Relaxed structures: Ge13Si3

In Ge13Si3, one Ge atom in 39 (site 9 of 13) was replaced by Al, Pb or Bi. All runs used one cell of 48 atoms, in which the atoms and the lattice relaxed.

Ge13Si3 (R3m), relaxed in HSE06:
{"group": "R3m", "cell": {"a": 3.984, "c": 78.069}, "sites": [["Ge", "3a", 0, 0, 0.1248], ["Ge", "3a", 0, 0, 0.1563], ["Ge", "3a", 0, 0, 0.2513], ["Ge", "3a", 0, 0, 0.3737], ["Ge", "3a", 0, 0, 0.4053], ["Ge", "3a", 0, 0, 0.5003], ["Ge", "3a", 0, 0, 0.5318], ["Ge", "3a", 0, 0, 0.6254], ["Ge", "3a", 0, 0, 0.7493], ["Ge", "3a", 0, 0, 0.7808], ["Ge", "3a", 0, 0, 0.8758], ["Ge", "3a", 0, 0, 0.9073], ["Ge", "3a", 0, 0, 0.9996], ["Si", "3a", 0, 0, 0.0304], ["Si", "3a", 0, 0, 0.2821], ["Si", "3a", 0, 0, 0.6562]]}

Al substituting for Ge (site 9 of 13) in Ge13Si3 (R3m), 1 in 39, relaxed in r2SCAN:
48
Lattice="-0.0007 -6.8959 -0.0009 -5.9709 3.4473 0.0017 1.9959 -1.1523 -25.9755" pbc="T T T"
Ge 0.004 -4.6 -25.943
Ge -1.986 -1.152 -25.936
Ge -3.976 2.295 -25.941
Si -1.986 -5.749 -25.164
Si -3.977 -2.303 -25.163
Si 0.005 -2.302 -25.164
Ge -1.986 -5.749 -22.756
Ge -3.977 -2.303 -22.755
Ge 0.004 -2.301 -22.756
Si -1.986 -3.451 -21.978
Si -3.975 -0.004 -21.982
Si 0.005 -0.003 -21.978
Ge -1.986 -3.451 -19.576
Ge -3.976 -0.003 -19.582
Ge 0.005 -0.003 -19.576
Ge 0.007 -4.599 -18.748
Ge -1.987 -1.151 -18.747
Ge -3.975 2.293 -18.747
Ge 0.008 -4.597 -16.293
Ge -1.991 -1.149 -16.292
Ge -3.976 2.29 -16.291
Ge -1.978 -5.745 -15.467
Ge -3.976 -2.311 -15.466
Ge -0.003 -2.297 -15.466
Ge -3.978 -2.295 -13.009
Ge 0.008 -2.304 -13.009
Ge -1.992 1.144 -13.009
Ge -1.986 -3.451 -12.164
Ge -3.976 -0.003 -12.186
Ge 0.004 -0.002 -12.164
Ge -1.99 -3.449 -9.69
Al -3.979 -0.001 -9.726
Ge 0.001 -0.001 -9.69
Ge -3.978 -4.598 -8.896
Ge 0.001 -4.6 -8.897
Ge -1.986 -1.152 -8.897
Ge -3.982 -4.58 -6.448
Ge -0.016 -4.606 -6.448
Ge -1.977 -1.157 -6.448
Ge -3.981 -2.288 -5.607
Ge 0.009 -2.304 -5.609
Ge -1.999 1.144 -5.607
Ge -3.982 -2.294 -3.146
Ge 0.002 -2.3 -3.147
Ge -1.995 1.148 -3.146
Si -1.991 -3.448 -2.378
Si -3.982 0 -2.367
Si -0.001 0 -2.378

Al substituting for Ge (site 9 of 13) in Ge13Si3 (R3m), 1 in 39, relaxed in PBEsol (doubtful: it relaxed to a cell whose proportions differ from the given one's by over 8%):
48
Lattice="-0.001 -6.8934 -0.0007 -5.9683 3.4458 0.0014 1.9941 -1.1513 -25.9569" pbc="T T T"
Ge 0.003 -4.598 -25.923
Ge -1.986 -1.151 -25.915
Ge -3.975 2.295 -25.922
Si -1.986 -5.746 -25.147
Si -3.976 -2.302 -25.147
Si 0.004 -2.301 -25.148
Ge -1.986 -5.746 -22.741
Ge -3.976 -2.302 -22.741
Ge 0.003 -2.3 -22.741
Si -1.986 -3.449 -21.967
Si -3.975 -0.003 -21.972
Si 0.004 -0.003 -21.967
Ge -1.986 -3.449 -19.566
Ge -3.975 -0.003 -19.574
Ge 0.004 -0.002 -19.566
Ge 0.006 -4.597 -18.739
Ge -1.988 -1.15 -18.738
Ge -3.974 2.292 -18.737
Ge 0.008 -4.594 -16.284
Ge -1.992 -1.148 -16.283
Ge -3.975 2.289 -16.283
Ge -1.978 -5.742 -15.456
Ge -3.975 -2.311 -15.455
Ge -0.004 -2.295 -15.455
Ge -3.977 -2.295 -13
Ge 0.007 -2.302 -13
Ge -1.991 1.144 -13
Ge -1.987 -3.449 -12.152
Ge -3.975 -0.003 -12.177
Ge 0.004 -0.002 -12.152
Ge -1.989 -3.448 -9.68
Al -3.978 -0.001 -9.717
Ge 0.001 0 -9.68
Ge 0.001 -4.597 -8.89
Ge -1.986 -1.151 -8.89
Ge -3.976 2.296 -8.889
Ge -3.981 -4.577 -6.441
Ge -0.017 -4.604 -6.442
Ge -1.975 -1.157 -6.441
Ge -3.98 -2.286 -5.6
Ge 0.01 -2.304 -5.601
Ge -2 1.143 -5.6
Ge -3.981 -2.293 -3.139
Ge 0.002 -2.299 -3.141
Ge -1.994 1.147 -3.139
Si -1.99 -3.447 -2.374
Si -3.98 0 -2.362
Si 0 0 -2.374

Al substituting for Ge (site 9 of 13) in Ge13Si3 (R3m), 1 in 39, relaxed in HSE06:
48
Lattice="0.0003 -6.9004 0.0001 -5.9763 3.4504 -0.0003 1.9912 -1.1496 -26.075" pbc="T T T"
Ge 0 -4.6 -26.04
Ge -1.993 -1.15 -26.033
Ge -3.985 2.3 -26.04
Si -1.992 -5.749 -25.259
Si -3.985 -2.3 -25.259
Si 0 -2.3 -25.259
Ge -1.992 -5.749 -22.849
Ge -3.985 -2.3 -22.849
Ge -0.001 -2.3 -22.849
Si -1.993 -3.449 -22.068
Si -3.985 0.001 -22.073
Si -0.001 0 -22.068
Ge -1.993 -3.449 -19.664
Ge -3.985 0.001 -19.671
Ge -0.001 0 -19.664
Ge 0.002 -4.598 -18.826
Ge -1.995 -1.148 -18.826
Ge -3.985 2.298 -18.827
Ge 0.004 -4.597 -16.369
Ge -1.998 -1.146 -16.369
Ge -3.986 2.295 -16.37
Ge -1.985 -5.745 -15.529
Ge -3.985 -2.309 -15.529
Ge -0.009 -2.295 -15.529
Ge -3.985 -2.293 -13.071
Ge 0.005 -2.303 -13.071
Ge -1.998 1.148 -13.071
Ge -1.993 -3.45 -12.212
Ge -3.985 0.001 -12.234
Ge -0.001 0.001 -12.212
Al -3.984 0 -9.772
Ge -1.991 -3.45 -9.734
Ge 0 0 -9.734
Ge -3.985 -4.598 -8.913
Ge -0.003 -4.6 -8.913
Ge -1.993 -1.15 -8.914
Ge -3.983 -4.583 -6.463
Ge -0.014 -4.609 -6.463
Ge -1.976 -1.159 -6.464
Ge -3.984 -2.288 -5.614
Ge 0.01 -2.306 -5.614
Ge -2.002 1.144 -5.614
Ge -3.983 -2.296 -3.15
Ge 0.004 -2.303 -3.149
Ge -1.995 1.148 -3.15
Si -1.991 -3.45 -2.377
Si -3.984 0 -2.367
Si 0.001 0 -2.377

Pb substituting for Ge (site 9 of 13) in Ge13Si3 (R3m), 1 in 39, relaxed in r2SCAN:
48
Lattice="-0.0001 -6.9196 -0.0001 -5.9923 3.4597 0.0002 1.998 -1.1536 -26.1066" pbc="T T T"
Ge 0.001 -4.613 -26.059
Ge -3.994 2.306 -26.059
Ge -1.997 -1.153 -26.045
Si -1.996 -5.764 -25.278
Si -3.996 -2.309 -25.278
Si 0.001 -2.307 -25.278
Ge -1.996 -5.765 -22.873
Ge -3.996 -2.309 -22.873
Ge 0.001 -2.307 -22.873
Si -1.997 -3.459 -22.094
Si -3.994 -0.001 -22.103
Si 0 -0.001 -22.094
Ge -1.997 -3.46 -19.694
Ge -3.994 -0.001 -19.708
Ge 0 -0.001 -19.694
Ge 0.005 -4.61 -18.87
Ge -2.002 -1.151 -18.869
Ge -3.994 2.3 -18.87
Ge 0.01 -4.608 -16.417
Ge -2.007 -1.148 -16.416
Ge -3.995 2.295 -16.417
Ge -1.981 -5.757 -15.591
Ge -3.995 -2.326 -15.591
Ge -0.016 -2.297 -15.592
Ge -1.976 -5.754 -13.134
Ge -3.995 -2.331 -13.134
Ge -0.021 -2.295 -13.134
Ge -3.995 0 -12.43
Ge -1.997 -3.46 -12.251
Ge 0 0 -12.251
Ge -1.997 -3.46 -9.767
Pb -3.995 0 -9.778
Ge 0 0 -9.767
Ge -0.139 -4.693 -8.86
Ge -3.995 -4.453 -8.86
Ge -1.859 -1.234 -8.86
Ge -3.995 -4.59 -6.413
Ge -0.02 -4.625 -6.413
Ge -1.977 -1.165 -6.413
Ge -3.995 -2.294 -5.586
Ge 0.011 -2.313 -5.587
Ge -2.008 1.147 -5.586
Ge -3.995 -2.297 -3.125
Ge 0.008 -2.311 -3.126
Ge -2.006 1.148 -3.125
Si -1.997 -3.46 -2.361
Si 0 0 -2.361
Si -3.995 0 -2.339

Pb substituting for Ge (site 9 of 13) in Ge13Si3 (R3m), 1 in 39, relaxed in PBEsol (doubtful: it relaxed to a cell whose proportions differ from the given one's by over 8%):
48
Lattice="-0.0002 -6.9158 -0.0002 -5.9889 3.4577 0.0003 1.9973 -1.1532 -26.0905" pbc="T T T"
Ge 0.002 -4.611 -26.041
Ge -1.996 -1.153 -26.024
Ge -3.992 2.304 -26.041
Si -1.994 -5.761 -25.263
Si -3.994 -2.308 -25.263
Si 0.002 -2.306 -25.263
Ge -1.994 -5.761 -22.86
Ge -3.993 -2.309 -22.86
Ge 0.001 -2.306 -22.86
Si -1.996 -3.457 -22.085
Si -3.991 -0.001 -22.096
Si 0 -0.001 -22.085
Ge -1.996 -3.458 -19.686
Ge -3.991 -0.001 -19.703
Ge 0 -0.001 -19.686
Ge 0.006 -4.608 -18.864
Ge -2.001 -1.15 -18.862
Ge -3.992 2.298 -18.864
Ge 0.011 -4.605 -16.411
Ge -2.007 -1.147 -16.41
Ge -3.992 2.292 -16.411
Ge -1.979 -5.754 -15.584
Ge -3.992 -2.325 -15.584
Ge -0.016 -2.296 -15.584
Ge -1.973 -5.75 -13.128
Ge -3.992 -2.332 -13.128
Ge -0.022 -2.293 -13.128
Ge -3.992 -0.001 -12.423
Ge -1.996 -3.458 -12.243
Ge 0.001 0 -12.243
Ge -1.996 -3.458 -9.764
Pb -3.993 0 -9.771
Ge 0 0 -9.764
Ge -0.139 -4.691 -8.851
Ge -3.992 -4.45 -8.85
Ge -1.857 -1.233 -8.851
Ge -3.993 -4.588 -6.405
Ge -0.02 -4.622 -6.405
Ge -1.976 -1.164 -6.405
Ge -3.993 -2.293 -5.577
Ge 0.011 -2.312 -5.578
Ge -2.007 1.146 -5.577
Ge -3.993 -2.295 -3.116
Ge 0.009 -2.31 -3.117
Ge -2.005 1.147 -3.116
Si -1.996 -3.458 -2.357
Si 0 0 -2.357
Si -3.993 0 -2.331

Pb substituting for Ge (site 9 of 13) in Ge13Si3 (R3m), 1 in 39, relaxed in HSE06:
48
Lattice="-0.0001 -6.9302 0 -6.0016 3.465 0.0001 2.0007 -1.1551 -26.1438" pbc="T T T"
Ge 0.001 -4.62 -26.095
Ge -2.001 -1.155 -26.081
Ge -4.001 2.309 -26.095
Si -2 -5.773 -25.315
Si -4.002 -2.312 -25.315
Si 0.001 -2.311 -25.315
Ge -1.999 -5.773 -22.906
Ge -4.002 -2.312 -22.906
Ge 0 -2.31 -22.906
Si -2 -3.465 -22.128
Si -4 -0.001 -22.137
Si 0 -0.001 -22.128
Ge -2.001 -3.465 -19.723
Ge -4.001 0 -19.736
Ge 0 0 -19.723
Ge 0.005 -4.618 -18.899
Ge -2.005 -1.152 -18.898
Ge -4.001 2.305 -18.899
Ge 0.009 -4.615 -16.44
Ge -2.01 -1.15 -16.439
Ge -4.001 2.299 -16.44
Ge -1.985 -5.766 -15.613
Ge -4.001 -2.328 -15.613
Ge -0.015 -2.301 -15.613
Ge -1.98 -5.763 -13.15
Ge -4.001 -2.334 -13.15
Ge -0.02 -2.298 -13.151
Ge -4.001 0 -12.439
Ge -2 -3.465 -12.268
Ge 0 0 -12.268
Ge -2.001 -3.465 -9.782
Pb -4.001 0 -9.79
Ge 0 0 -9.782
Ge -0.134 -4.697 -8.875
Ge -4.001 -4.466 -8.875
Ge -1.867 -1.232 -8.875
Ge -4.001 -4.597 -6.422
Ge -0.02 -4.632 -6.422
Ge -1.981 -1.166 -6.422
Ge -4.001 -2.298 -5.594
Ge 0.011 -2.316 -5.595
Ge -2.011 1.149 -5.594
Ge -4.001 -2.301 -3.128
Ge 0.008 -2.315 -3.129
Ge -2.008 1.15 -3.128
Si -2 -3.465 -2.363
Si 0 0 -2.363
Si -4.001 0 -2.342

Bi substituting for Ge (site 9 of 13) in Ge13Si3 (R3m), 1 in 39, relaxed in r2SCAN:
48
Lattice="0.0006 -6.9476 -0.0013 -6.0177 3.4743 0.0026 2.0141 -1.1628 -26.1084" pbc="T T T"
Ge 0.009 -4.636 -26.045
Ge -1.998 -1.162 -26.031
Ge -4.004 2.311 -26.042
Si -1.997 -5.792 -25.276
Si -4.005 -2.322 -25.275
Si 0.009 -2.321 -25.276
Ge -1.996 -5.792 -22.87
Ge -4.005 -2.322 -22.868
Ge 0.008 -2.32 -22.87
Si -1.998 -3.478 -22.103
Si -4.003 -0.005 -22.111
Si 0.007 -0.005 -22.103
Ge -2 -3.476 -19.701
Ge -4.006 -0.003 -19.713
Ge 0.005 -0.003 -19.701
Ge 0.011 -4.632 -18.89
Ge -2.005 -1.158 -18.888
Ge -4.006 2.308 -18.887
Ge 0.015 -4.63 -16.432
Ge -2.009 -1.156 -16.43
Ge -4.006 2.302 -16.43
Ge -1.985 -5.784 -15.62
Ge -4.006 -2.335 -15.619
Ge -0.008 -2.311 -15.62
Ge -1.97 -5.774 -13.158
Ge -4.008 -2.354 -13.157
Ge -0.028 -2.3 -13.158
Ge -4.008 -0.002 -12.507
Ge -2.001 -3.476 -12.283
Ge 0.004 -0.002 -12.283
Ge 0.004 -6.947 -9.796
Ge -2.004 -3.477 -9.795
Bi -4.009 -0.001 -9.782
Ge -0.181 -4.737 -8.823
Ge -4.011 -4.422 -8.822
Ge -1.82 -1.265 -8.825
Ge -4.009 -4.615 -6.374
Ge -0.013 -4.642 -6.375
Ge -1.988 -1.168 -6.376
Ge -4.009 -2.308 -5.564
Ge 0.01 -2.321 -5.565
Ge -2.011 1.152 -5.564
Ge -4.01 -2.307 -3.096
Ge 0.008 -2.321 -3.097
Ge -2.012 1.153 -3.096
Si -2.004 -3.474 -2.346
Si -4.011 0 -2.326
Si 0.001 -0.001 -2.346

Bi substituting for Ge (site 9 of 13) in Ge13Si3 (R3m), 1 in 39, relaxed in PBEsol (doubtful: it relaxed to a cell whose proportions differ from the given one's by over 8%):
48
Lattice="0.0002 -6.9451 -0.001 -6.015 3.4727 0.0021 2.0117 -1.1614 -26.0698" pbc="T T T"
Ge 0.007 -4.633 -26.003
Ge -1.999 -1.161 -25.989
Ge -4.004 2.311 -26.001
Si -1.998 -5.789 -25.244
Si -4.005 -2.32 -25.243
Si 0.007 -2.319 -25.244
Ge -1.997 -5.79 -22.839
Ge -4.004 -2.321 -22.838
Ge 0.007 -2.319 -22.84
Si -1.998 -3.476 -22.081
Si -4.002 -0.004 -22.089
Si 0.006 -0.004 -22.081
Ge -2.001 -3.474 -19.68
Ge -4.006 -0.002 -19.692
Ge 0.004 -0.003 -19.68
Ge 0.009 -4.63 -18.87
Ge -2.005 -1.157 -18.868
Ge -4.005 2.308 -18.868
Ge 0.013 -4.628 -16.413
Ge -2.01 -1.155 -16.411
Ge -4.005 2.303 -16.411
Ge -1.987 -5.782 -15.6
Ge -4.005 -2.333 -15.599
Ge -0.009 -2.31 -15.601
Ge -1.971 -5.769 -13.139
Ge -4.009 -2.353 -13.138
Ge -0.032 -2.296 -13.14
Ge -4.01 0 -12.484
Ge -2.003 -3.473 -12.265
Ge 0.002 -0.001 -12.265
Ge 0.004 -6.946 -9.785
Ge -2.002 -3.475 -9.784
Bi -4.004 -0.003 -9.765
Ge -0.177 -4.734 -8.804
Ge -4.008 -4.425 -8.803
Ge -1.819 -1.265 -8.802
Ge -4.008 -4.616 -6.354
Ge -0.011 -4.639 -6.355
Ge -1.989 -1.167 -6.353
Ge -4.007 -2.309 -5.547
Ge 0.009 -2.32 -5.547
Ge -2.009 1.153 -5.547
Ge -4.009 -2.307 -3.08
Ge 0.008 -2.32 -3.081
Ge -2.012 1.153 -3.08
Si -2.004 -3.473 -2.34
Si -4.009 0 -2.32
Si 0.001 -0.001 -2.34

Bi substituting for Ge (site 9 of 13) in Ge13Si3 (R3m), 1 in 39, relaxed in HSE06:
48
Lattice="0 -6.9569 0 -6.0249 3.4785 -0.0001 2.0079 -1.1593 -26.142" pbc="T T T"
Ge 0 -4.637 -26.079
Ge -2.009 -1.159 -26.067
Ge -4.017 2.319 -26.079
Si -2.008 -5.795 -25.311
Si -4.019 -2.32 -25.311
Si 0 -2.319 -25.311
Ge -2.008 -5.795 -22.9
Ge -4.018 -2.32 -22.9
Ge -0.001 -2.319 -22.9
Si -2.009 -3.478 -22.134
Si -4.017 0 -22.143
Si -0.001 0 -22.134
Ge -2.009 -3.478 -19.727
Ge -4.017 0 -19.741
Ge -0.001 0 -19.727
Ge 0.004 -4.635 -18.913
Ge -2.014 -1.156 -18.912
Ge -4.018 2.314 -18.913
Ge 0.01 -4.632 -16.45
Ge -2.017 -1.154 -16.449
Ge -4.017 2.308 -16.45
Ge -1.994 -5.789 -15.636
Ge -4.017 -2.335 -15.636
Ge -0.014 -2.311 -15.636
Ge -1.975 -5.78 -13.17
Ge -4.015 -2.356 -13.17
Ge -0.03 -2.302 -13.169
Ge -4.015 -0.001 -12.516
Ge -2.007 -3.479 -12.293
Ge 0.001 -0.001 -12.293
Ge -2.009 -3.478 -9.803
Bi -4.02 0.002 -9.794
Ge -0.001 0 -9.803
Ge -0.178 -4.741 -8.842
Ge -4.016 -4.432 -8.842
Ge -1.835 -1.26 -8.844
Ge -4.017 -4.621 -6.389
Ge -0.014 -4.646 -6.389
Ge -1.995 -1.167 -6.391
Ge -4.017 -2.311 -5.575
Ge 0.006 -2.322 -5.576
Ge -2.015 1.156 -5.575
Ge -4.016 -2.311 -3.102
Ge 0.008 -2.323 -3.103
Ge -2.015 1.155 -3.102
Si -2.008 -3.479 -2.35
Si -4.016 0 -2.331
Si 0 -0.001 -2.35
